Relaxed structures: KCuO

In KCuO, every Cu atom was replaced by Li or Au. Each began in the structure of KCuO, and the atoms and the lattice relaxed within its symmetry.

KCuO (I4/mmm), relaxed in HSE06:
{"group": "I4/mmm", "cell": {"a": 9.357, "c": 5.507}, "sites": [["Cu", "8h", 0.1394, 0.1394, 0.5], ["K", "8i", 0, 0.3126, 0], ["O", "8j", 0, 0.2761, 0.5]]}

KCuO (I4/mmm), relaxed in r2SCAN+rVV10:
{"group": "I4/mmm", "cell": {"a": 9.184, "c": 5.442}, "sites": [["Cu", "8h", 0.1398, 0.1398, 0.5], ["K", "8i", 0, 0.3098, 0], ["O", "8j", 0, 0.2796, 0.5]]}

KCuO (I4/mmm), relaxed in HISS:
{"group": "I4/mmm", "cell": {"a": 9.336, "c": 5.449}, "sites": [["Cu", "8h", 0.1401, 0.1401, 0.5], ["K", "8i", 0, 0.3157, 0], ["O", "8j", 0, 0.2756, 0.5]]}

KLiO (I4/mmm), relaxed in r2SCAN:
{"group": "I4/mmm", "cell": {"a": 9.415, "c": 5.327}, "sites": [["K", "8i", 0, 0.3262, 0], ["Li", "8h", 0.1414, 0.1414, 0.5], ["O", "8j", 0, 0.2664, 0.5]]}

KLiO (I4/mmm), relaxed in r2SCAN+rVV10:
{"group": "I4/mmm", "cell": {"a": 9.375, "c": 5.302}, "sites": [["K", "8i", 0, 0.3261, 0], ["Li", "8h", 0.1417, 0.1417, 0.5], ["O", "8j", 0, 0.2671, 0.5]]}

KAuO (I4/mmm), relaxed in PBEsol:
{"group": "I4/mmm", "cell": {"a": 9.654, "c": 5.483}, "sites": [["Au", "8h", 0.153, 0.153, 0.5], ["K", "8i", 0, 0.3112, 0], ["O", "8j", 0, 0.2958, 0.5]]}

KAuO (I4/mmm), relaxed in r2SCAN:
{"group": "I4/mmm", "cell": {"a": 9.721, "c": 5.498}, "sites": [["Au", "8h", 0.1532, 0.1532, 0.5], ["K", "8i", 0, 0.3121, 0], ["O", "8j", 0, 0.2954, 0.5]]}

KAuO (I4/mmm), relaxed in r2SCAN+rVV10:
{"group": "I4/mmm", "cell": {"a": 9.637, "c": 5.439}, "sites": [["Au", "8h", 0.1542, 0.1542, 0.5], ["K", "8i", 0, 0.3109, 0], ["O", "8j", 0, 0.2974, 0.5]]}

KAuO (I4/mmm), relaxed in HISS:
{"group": "I4/mmm", "cell": {"a": 9.783, "c": 5.491}, "sites": [["Au", "8h", 0.1517, 0.1517, 0.5], ["K", "8i", 0, 0.3171, 0], ["O", "8j", 0, 0.2908, 0.5]]}
